Relaxed structures: InAlSb2

Films of InAlSb2 with (11-20) faces were cut to different thicknesses. Each has the bulk's composition, and bare surfaces. Indices refer to the conventional cell of the ordered crystal (R3m). On the cubic axes of the simpler crystal in which Al and In aren't told apart, (11-20) is of the type {110}. The in-plane lattice was held at the bulk's, and all atoms relaxed.

The (11-20) surface of InAlSb2 (R3m), 4.5 Å film, relaxed in r2SCAN (VASP):
8
Lattice="7.8046 0.0029 0 -2.5974 7.3488 0 0 0 15.2414" pbc="T T F"
Sb -1.013 6.344 6.104
Sb 4.025 2.559 6.303
Al 3.681 0.111 7.305
In 6.322 3.853 7.335
In 7.62 0.178 7.907
Al 2.382 3.785 7.937
Sb 2.726 6.233 8.938
Sb 0.286 2.67 9.137

The (11-20) surface of InAlSb2 (R3m), 6.7 Å film, relaxed in r2SCAN (VASP):
12
Lattice="7.8046 0.0029 0 -2.5974 7.3488 0 0 0 17.4828" pbc="T T F"
Sb -1.232 6.525 6.145
Sb 3.785 2.708 6.314
In 6.316 3.824 6.873
Al 3.685 0.137 7.014
Sb 0.282 2.664 8.741
Al 2.847 3.486 8.741
Sb 2.732 6.237 8.741
In -2.327 7.17 8.741
Al 3.685 0.137 10.469
In 6.316 3.824 10.61
Sb 3.785 2.708 11.169
Sb -1.232 6.525 11.338

The (11-20) surface of InAlSb2 (R3m), 9.0 Å film, relaxed in r2SCAN (VASP):
16
Lattice="7.8046 0.0029 0 -2.5974 7.3488 0 0 0 19.7242" pbc="T T F"
Sb -1.215 6.509 6.04
Sb 3.783 2.718 6.339
In 6.27 3.887 7.01
Al 3.61 0.163 7.092
In -2.454 7.245 8.503
Al 2.755 3.564 8.673
Sb 0.215 2.703 8.85
Sb 2.664 6.29 8.788
Sb 3.963 2.616 10.936
Sb -1.084 6.377 10.874
Al 1.456 7.238 11.052
In -1.155 3.571 11.221
Al 2.312 3.837 12.633
In 7.569 0.213 12.714
Sb 2.484 6.393 13.385
Sb 0.084 2.835 13.684

The (11-20) surface of InAlSb2 (R3m), 11.2 Å film, relaxed in r2SCAN (VASP):
20
Lattice="7.8046 0.0029 0 -2.5974 7.3488 0 0 0 21.9656" pbc="T T F"
Sb -1.261 6.559 6.083
Sb 3.741 2.737 6.351
In 6.236 3.907 6.93
Al 3.592 0.18 7.093
In -2.457 7.25 8.591
Sb 0.208 2.712 8.713
Al 2.738 3.573 8.705
Sb 2.655 6.297 8.778
Sb 3.901 2.656 10.983
In -1.216 3.591 10.983
Sb -1.135 6.414 10.983
Al 1.416 7.281 10.983
Sb 2.655 6.297 13.188
Sb 0.208 2.712 13.253
Al 2.738 3.573 13.261
In -2.457 7.25 13.375
Al 3.592 0.18 14.873
In 6.236 3.907 15.036
Sb 3.741 2.737 15.615
Sb -1.261 6.559 15.883
